Relaxed structures: WSe2

In a sheet of WSe2, every Se atom was replaced by S or Te. Each began in the structure of WSe2, and the atoms and the in-plane lattice relaxed within its symmetry.

A sheet of WTe2, relaxed in r2SCAN (GPAW):
3
Lattice="3.5537 0 0 -1.7769 3.0776 0 0 0 16.6778" pbc="T T F"
Te 0 2.052 6.548
W 1.777 1.026 8.339
Te 0 2.052 10.13
